Crystal record: Mg6TeS5 (Pm)

This crystal was built from ZnSe (R3m) by replacing Se by S, then replacing Zn by Mg, then replacing 16.7% of the S by Te in an ordered pattern.

Method
We optimised the atoms and lattice with plane-wave r2SCAN in our DFT code, keeping the symmetry. We then ran the hybrid HSE06 (VASP) on the result. For comparison we relaxed it with PBEsol (our DFT code).

Computing times, on virtual CPUs of a shared AMD EPYC server
Method | k-points | One run
r2SCAN (our DFT code) | 6×4×3 | 88 s on 1 CPU
PBEsol (our DFT code) | 6×4×3 | 72 s on 1 CPU
r2SCAN+D3(BJ) (VASP) | 6×4×3 | not given
DD-r2SCANH (VASP) | 3×2×2 | not given
HSE06 (VASP) | 3×2×2 | not given
One run is the wall time to compute the 12-atom cell from scratch, at fixed geometry with those k-points, plus any analysis of its bands, orbitals and charges, which differs between methods. One run of DD-r2SCANH (VASP) leaves out the run for its permittivity.

Spin-orbit coupling is left out of the properties listed below, though the crystal holds Te. The formation energy's elemental references include the S8 molecule.

Structure
The crystal is monoclinic, Pm (No. 6), with a = 7.103 Å, b = 4.109 Å, c = 10.271 Å, β = 103.4°. Its sites are Mg 1a (0.991, 0, 0.9716), 1b (0.501, 1/2, 0.0007), 1a (0.228, 0, 0.6654), 1b (0.717, 1/2, 0.6653), 1b (0.926, 1/2, 0.3541), 1a (0.469, 0, 0.3395); Te 1a (0.080, 0, 0.2461); S 1b (0.582, 1/2, 0.2517), 1a (0.312, 0, 0.9139), 1b (0.797, 1/2, 0.9088), 1b (0.030, 1/2, 0.5983), 1a (0.533, 0, 0.5855).

Properties
Property | r2SCAN | HSE06 | PBEsol
Band gap (eV) | 2.47 | 2.77 | 1.77
Formation energy (eV/atom) | −1.532 | n/a | −1.296
Volume per atom (Å³) | 24.30 | n/a | 24.11
Mean static permittivity | 6.7 | n/a | 7.2

In r2SCAN the gap is nearly direct in this ordered cell; the valence edge is mainly Te p; the conduction edge is mainly Mg s and S s. The hybrid DD-r2SCANH in the program VASP disagrees on the band gap, giving 3.77 eV. Local-orbital PBEsol in the program CP2K has no result, as it failed a test of convergence.

Stability
At 0 K, r2SCAN finds no imaginary vibration at the zone centre. Its r2SCAN energy of mixing from MgS and MgTe in the R3m structure is +36 meV/atom.